Computed properties of K4SbNbO6 (P3)

K4SbNbO6 was modelled from K4SbTaO6 (P3; itself made from K2TeO3 by substitution) by replacing Ta by Nb.

The geometry is from PBE (420 eV cutoff) under symmetry constraints. Single-point runs followed with the hybrid HSEsol. Values from the machine-learned potential MACE-MPA-0 and r2SCAN follow a separate relaxation.

Computing times, on virtual CPUs of a shared Intel Xeon (Granite Rapids) server
Method | k-points | One run
PBE | 5×5×4 | 86 s on 1 CPU
r2SCAN | 5×5×4 | 42 s on 1 CPU
HSEsol | 3×3×2 | 63 s on 2 CPUs
MACE-MPA-0 | n/a | under 1 s on 1 CPU
One run is the wall time to compute the 12-atom cell from scratch, at fixed geometry with those k-points, plus any analysis of its bands, orbitals and charges, which differs between methods.

Trigonal, P3 (No. 143), with a = 6.164 Å, c = 6.585 Å
O 3d (0.3271, 0.1128, 0.824), 3d (0.5982, 0.0444, 0.205)
K 1b (1/3, 2/3, 0.933), 1c (2/3, 1/3, 0.551), 1b (1/3, 2/3, 0.429), 1a (0, 0, 0.466)
Sb 1a (0, 0, 0.971)
Nb 1c (2/3, 1/3, 0.064)

At 0 K, PBE finds it unstable against strain.

Property | Method and value
Band gap (eV) | PBE gives 2.83, HSEsol gives 3.87, r2SCAN gives 3.26
Formation energy (eV/atom) | PBE gives −1.813, r2SCAN gives −1.996
Volume per atom (Å³) | PBE gives 18.06, MACE-MPA-0 gives 18.02, r2SCAN gives 17.31
Harmonic-mean electron mass (m_e) | PBE gives 1.696
Highest TO phonon at Γ (cm⁻¹) | PBE gives 777, MACE-MPA-0 gives 753

In PBE the gap is indirect; the conduction edge is mainly Nb d and K s.